Relaxed structures: ZrTi3S8

In ZrTi3S8, a fraction x of the Zr atoms was replaced by Mo. Every composition used one cell of 24 atoms with 2 of these sites, and the atoms and the lattice relaxed.

MoTi3S8 (Cmmm), relaxed in PBE:
{"group": "Cmmm", "cell": {"a": 8.315, "b": 8.393, "c": 6.696}, "sites": [["Mo", "2c", 0, 0.5, 0.5], ["S", "4g", 0.2011, 0, 0], ["S", "4h", 0.2021, 0, 0.5], ["S", "8n", 0, 0.2991, 0.2516], ["Ti", "2b", 0, 0.5, 0], ["Ti", "4k", 0, 0, 0.2498]]}
